Computed properties of Ta7WC6Si2 (Cm)

The starting structure is that of TaC (Fm-3m), with 1/4 of the C replaced by Si and 1/8 of the Ta replaced by W in one ordered arrangement.

The geometry is from PBE (GPAW, 500 eV cutoff) under symmetry constraints. Values from the machine-learned potential MACE-MPA-0 follow a separate relaxation.

Computing times, on virtual CPUs of a shared server
Method | k-points | One run
PBE (GPAW) | 8×8×3 | 2.7 min on 8 CPUs
LAK (VASP) | 8×8×3 | not given
MACE-MPA-0 | n/a | under 1 s on 1 CPU
One run is the wall time to compute the 16-atom cell from scratch, at fixed geometry with those k-points, plus any analysis of its bands, orbitals and charges, which differs between methods.

The density of states is a broadened average over interpolated bands, and can be 20% or more from the value at the Fermi level itself. The formation energy's elemental references include diamond-cubic C. The k-mesh alone can make changes of about 3% in the density of states, so its trend here is hardly resolved.

data_Ta7WC6Si2
_symmetry_space_group_name_H-M 'Cm'
_symmetry_Int_Tables_number 8
_cell_length_a 9.78
_cell_length_b 4.446
_cell_length_c 10.356
_cell_angle_alpha 90
_cell_angle_beta 114.9
_cell_angle_gamma 90
loop_
_atom_site_label
_atom_site_fract_x
_atom_site_fract_y
_atom_site_fract_z
C1 0.8858 0 0.1299
C2 0.2389 0 0.2427
C3 0.5796 0 0.3451
C4 0.272 0 0.5713
C5 0.854 0 0.8068
C6 0.5465 0 0.028
Si1 0.05 0 0.5723
Si2 0.0711 0 0.8059
Ta1 0.3918 0 0.1372
Ta2 0.732 0 0.2341
Ta3 0.0833 0 0.3389
Ta4 0.4215 0 0.449
Ta5 0.7581 0 0.568
Ta6 0.3673 0 0.8069
Ta7 0.7035 0 0.9242
W1 0.0447 0 0.0398

At 0 K, MACE-MPA-0 finds no imaginary vibration in a supercell of 64 atoms.

Formation energy (eV/atom): PBE gives −0.331, MACE-MPA-0 gives −0.359
Volume per atom (Å³): PBE gives 12.76, MACE-MPA-0 gives 12.59
Bulk modulus (GPa): MACE-MPA-0 gives 267
Density of states within 0.4 eV of E_F (states/eV per atom): PBE gives 0.38

It has no band gap in PBE, and the states at the Fermi level are mainly Ta d.